Relaxed structures: Fe3CoB4

A uniaxial stress strained Fe3CoB4 along [010]. Positive strain is tensile. Indices refer to the conventional cell of the ordered crystal (Pm). The atoms and the rest of the lattice relaxed, so that the only stress is the imposed one.

Fe3CoB4 (Pm), -1.2% uniaxial strain along [010], spin-polarized, relaxed in PBEsol (VASP):
{"group": "Pm", "cell": {"a": 3.944, "b": 2.928, "c": 5.31, "beta": 90.35}, "sites": [["B", "1a", 0.1241, 0, 0.0398], ["B", "1a", 0.374, 0, 0.5297], ["B", "1b", 0.6201, 0.5, 0.4628], ["B", "1b", 0.8821, 0.5, 0.9682], ["Co", "1b", 0.1212, 0.5, 0.3249], ["Fe", "1a", 0.6242, 0, 0.1756], ["Fe", "1a", 0.8763, 0, 0.6797], ["Fe", "1b", 0.378, 0.5, 0.8193]]}

Fe3CoB4 (Pm), -2.4% uniaxial strain along [010], spin-polarized, relaxed in PBEsol (VASP):
{"group": "Pm", "cell": {"a": 3.954, "b": 2.892, "c": 5.345, "beta": 90.3}, "sites": [["B", "1a", 0.1246, 0, 0.0396], ["B", "1a", 0.3737, 0, 0.5299], ["B", "1b", 0.6206, 0.5, 0.4627], ["B", "1b", 0.8817, 0.5, 0.9682], ["Co", "1b", 0.1209, 0.5, 0.3248], ["Fe", "1a", 0.6238, 0, 0.1755], ["Fe", "1a", 0.8764, 0, 0.6798], ["Fe", "1b", 0.3782, 0.5, 0.8194]]}

Fe3CoB4 (Pm), -3.6% uniaxial strain along [010], spin-polarized, relaxed in PBEsol (VASP):
{"group": "Pm", "cell": {"a": 3.964, "b": 2.857, "c": 5.38, "beta": 90.25}, "sites": [["B", "1a", 0.1254, 0, 0.0396], ["B", "1a", 0.3733, 0, 0.5302], ["B", "1b", 0.6213, 0.5, 0.4625], ["B", "1b", 0.8811, 0.5, 0.9682], ["Co", "1b", 0.1206, 0.5, 0.3248], ["Fe", "1a", 0.6233, 0, 0.1754], ["Fe", "1a", 0.8766, 0, 0.6799], ["Fe", "1b", 0.3784, 0.5, 0.8194]]}

Fe3CoB4 (Pm), -3.6% uniaxial strain along [010], other dimensions held, spin-polarized, relaxed in PBEsol (VASP):
{"group": "Pm", "cell": {"a": 3.933, "b": 2.857, "c": 5.275, "beta": 90.39}, "sites": [["B", "1a", 0.1253, 0, 0.0396], ["B", "1a", 0.3732, 0, 0.5305], ["B", "1b", 0.6213, 0.5, 0.4628], ["B", "1b", 0.8808, 0.5, 0.9676], ["Co", "1b", 0.1211, 0.5, 0.325], ["Fe", "1a", 0.624, 0, 0.1755], ["Fe", "1a", 0.8763, 0, 0.6791], ["Fe", "1b", 0.3779, 0.5, 0.8199]]}
